Relaxed structures: Nb3Mn2Ru

In Nb3Mn2Ru, one Nb atom in 12 (next to 8 Mn and 6 Nb) was replaced by Hf or W. All runs used one cell of 24 atoms, in which the atoms and the lattice relaxed.

Nb3Mn2Ru (P4/mmm), relaxed in r2SCAN:
{"group": "P4/mmm", "cell": {"a": 3.082, "c": 9.302}, "sites": [["Mn", "2h", 0.5, 0.5, 0.1655], ["Nb", "1a", 0, 0, 0], ["Nb", "2g", 0, 0, 0.3232], ["Ru", "1d", 0.5, 0.5, 0.5]]}

Nb3Mn2Ru (P4/mmm), relaxed in PBEsol:
{"group": "P4/mmm", "cell": {"a": 3.058, "c": 9.244}, "sites": [["Mn", "2h", 0.5, 0.5, 0.1648], ["Nb", "1a", 0, 0, 0], ["Nb", "2g", 0, 0, 0.3228], ["Ru", "1d", 0.5, 0.5, 0.5]]}

Nb3Mn2Ru (P4/mmm), relaxed in HSE06:
{"group": "P4/mmm", "cell": {"a": 3.073, "c": 9.275}, "sites": [["Mn", "2h", 0.5, 0.5, 0.1665], ["Nb", "1a", 0, 0, 0], ["Nb", "2g", 0, 0, 0.3232], ["Ru", "1d", 0.5, 0.5, 0.5]]}

Nb3Mn2Ru (P4/mmm), relaxed in HSE12:
{"group": "P4/mmm", "cell": {"a": 3.073, "c": 9.276}, "sites": [["Mn", "2h", 0.5, 0.5, 0.1667], ["Nb", "1a", 0, 0, 0], ["Nb", "2g", 0, 0, 0.3233], ["Ru", "1d", 0.5, 0.5, 0.5]]}

Hf substituting for Nb (next to 8 Mn and 6 Nb) in Nb3Mn2Ru (P4/mmm), 1 in 12, relaxed in r2SCAN:
{"group": "I4/mmm", "cell": {"a": 6.182, "c": 18.625}, "sites": [["Hf", "2a", 0, 0, 0], ["Mn", "16m", 0.2477, 0.2477, 0.4161], ["Nb", "2b", 0, 0, 0.5], ["Nb", "4c", 0, 0.5, 0], ["Nb", "4e", 0, 0, 0.1626], ["Nb", "4e", 0, 0, 0.3383], ["Nb", "8g", 0, 0.5, 0.1619], ["Ru", "8f", 0.25, 0.25, 0.25]]}

Hf substituting for Nb (next to 8 Mn and 6 Nb) in Nb3Mn2Ru (P4/mmm), 1 in 12, relaxed in PBEsol:
{"group": "I4/mmm", "cell": {"a": 6.135, "c": 18.499}, "sites": [["Hf", "2a", 0, 0, 0], ["Mn", "16m", 0.2477, 0.2477, 0.4164], ["Nb", "2b", 0, 0, 0.5], ["Nb", "4c", 0, 0.5, 0], ["Nb", "4e", 0, 0, 0.1624], ["Nb", "4e", 0, 0, 0.3384], ["Nb", "8g", 0, 0.5, 0.1617], ["Ru", "8f", 0.25, 0.25, 0.25]]}

Hf substituting for Nb (next to 8 Mn and 6 Nb) in Nb3Mn2Ru (P4/mmm), 1 in 12, relaxed in HSE06:
{"group": "I4/mmm", "cell": {"a": 6.164, "c": 18.588}, "sites": [["Hf", "2a", 0, 0, 0], ["Mn", "16m", 0.2477, 0.2477, 0.4156], ["Nb", "2b", 0, 0, 0.5], ["Nb", "4c", 0, 0.5, 0], ["Nb", "4e", 0, 0, 0.1626], ["Nb", "4e", 0, 0, 0.3384], ["Nb", "8g", 0, 0.5, 0.1617], ["Ru", "8f", 0.25, 0.25, 0.25]]}

Hf substituting for Nb (next to 8 Mn and 6 Nb) in Nb3Mn2Ru (P4/mmm), 1 in 12, relaxed in HSE12:
{"group": "I4/mmm", "cell": {"a": 6.163, "c": 18.596}, "sites": [["Hf", "2a", 0, 0, 0], ["Mn", "16m", 0.2478, 0.2478, 0.4155], ["Nb", "2b", 0, 0, 0.5], ["Nb", "4c", 0, 0.5, 0], ["Nb", "4e", 0, 0, 0.1626], ["Nb", "4e", 0, 0, 0.3383], ["Nb", "8g", 0, 0.5, 0.1618], ["Ru", "8f", 0.25, 0.25, 0.25]]}

W substituting for Nb (next to 8 Mn and 6 Nb) in Nb3Mn2Ru (P4/mmm), 1 in 12, relaxed in r2SCAN:
{"group": "I4/mmm", "cell": {"a": 6.149, "c": 18.57}, "sites": [["Mn", "16m", 0.2482, 0.2482, 0.0816], ["Nb", "2b", 0, 0, 0.5], ["Nb", "4c", 0, 0.5, 0], ["Nb", "4e", 0, 0, 0.1601], ["Nb", "4e", 0, 0, 0.338], ["Nb", "8g", 0, 0.5, 0.1615], ["Ru", "8f", 0.25, 0.25, 0.25], ["W", "2a", 0, 0, 0]]}

W substituting for Nb (next to 8 Mn and 6 Nb) in Nb3Mn2Ru (P4/mmm), 1 in 12, relaxed in PBEsol:
{"group": "I4/mmm", "cell": {"a": 6.097, "c": 18.494}, "sites": [["Mn", "16m", 0.2482, 0.2482, 0.0812], ["Nb", "2b", 0, 0, 0.5], ["Nb", "4c", 0, 0.5, 0], ["Nb", "4e", 0, 0, 0.1601], ["Nb", "4e", 0, 0, 0.3383], ["Nb", "8g", 0, 0.5, 0.1612], ["Ru", "8f", 0.25, 0.25, 0.25], ["W", "2a", 0, 0, 0]]}

W substituting for Nb (next to 8 Mn and 6 Nb) in Nb3Mn2Ru (P4/mmm), 1 in 12, relaxed in HSE06:
{"group": "I4/mmm", "cell": {"a": 6.143, "c": 18.456}, "sites": [["Mn", "16m", 0.2498, 0.2498, 0.0823], ["Nb", "2b", 0, 0, 0.5], ["Nb", "4c", 0, 0.5, 0], ["Nb", "4e", 0, 0, 0.1589], ["Nb", "4e", 0, 0, 0.3372], ["Nb", "8g", 0, 0.5, 0.1618], ["Ru", "8f", 0.25, 0.25, 0.25], ["W", "2a", 0, 0, 0]]}

W substituting for Nb (next to 8 Mn and 6 Nb) in Nb3Mn2Ru (P4/mmm), 1 in 12, relaxed in HSE12:
{"group": "I4/mmm", "cell": {"a": 6.145, "c": 18.448}, "sites": [["Mn", "16m", 0.2494, 0.2494, 0.4176], ["Nb", "2b", 0, 0, 0.5], ["Nb", "4c", 0, 0.5, 0], ["Nb", "4e", 0, 0, 0.1582], ["Nb", "4e", 0, 0, 0.3369], ["Nb", "8g", 0, 0.5, 0.1619], ["Ru", "8f", 0.25, 0.25, 0.25], ["W", "2a", 0, 0, 0]]}
